Relaxed structures: PtReSe4

In PtReSe4, every Se atom was replaced by S or Te. Each began in the structure of PtReSe4, and the atoms and the lattice relaxed within its symmetry.

PtReSe4 (P2/m), unstable to distortion according to a learned potential, relaxed in optB88-vdW (SIESTA):
{"group": "P2/m", "cell": {"a": 5.602, "b": 3.533, "c": 6.646, "beta": 92.62}, "sites": [["Pt", "1f", 0, 0.5, 0.5], ["Re", "1a", 0, 0, 0], ["Se", "2m", 0.2522, 0, 0.3275], ["Se", "2n", 0.26, 0.5, 0.836]]}

PtReS4 (P2/m), unstable to distortion according to a learned potential, relaxed in optB88-vdW (SIESTA):
{"group": "P2/m", "cell": {"a": 5.253, "b": 3.375, "c": 6.335, "beta": 92.29}, "sites": [["Pt", "1f", 0, 0.5, 0.5], ["Re", "1a", 0, 0, 0], ["S", "2m", 0.2486, 0, 0.3257], ["S", "2n", 0.2556, 0.5, 0.8348]]}

PtReTe4 (P2/m), spin-polarized, unstable to distortion according to a learned potential, relaxed in optB88-vdW (SIESTA):
{"group": "P2/m", "cell": {"a": 5.932, "b": 3.883, "c": 7.058, "beta": 92.05}, "sites": [["Pt", "1f", 0, 0.5, 0.5], ["Re", "1a", 0, 0, 0], ["Te", "2m", 0.2495, 0, 0.3302], ["Te", "2n", 0.2597, 0.5, 0.8408]]}

PtReS4 (P2/m), held on the lattice of PtReSe4, relaxed in rev-vdW-DF2 (VASP):
{"group": "P2/m", "cell": {"a": 5.373, "b": 3.473, "c": 6.665, "beta": 92.75}, "sites": [["Pt", "1f", 0, 0.5, 0.5], ["Re", "1a", 0, 0, 0], ["S", "2m", 0.2236, 0, 0.3289], ["S", "2n", 0.2329, 0.5, 0.8372]]}

PtReS4 (P2/m), held on the lattice of PtReSe4, relaxed in optB88-vdW (SIESTA):
{"group": "P2/m", "cell": {"a": 5.601, "b": 3.534, "c": 6.646, "beta": 92.62}, "sites": [["Pt", "1f", 0, 0.5, 0.5], ["Re", "1a", 0, 0, 0], ["S", "2m", 0.2197, 0, 0.3287], ["S", "2n", 0.2273, 0.5, 0.8408]]}
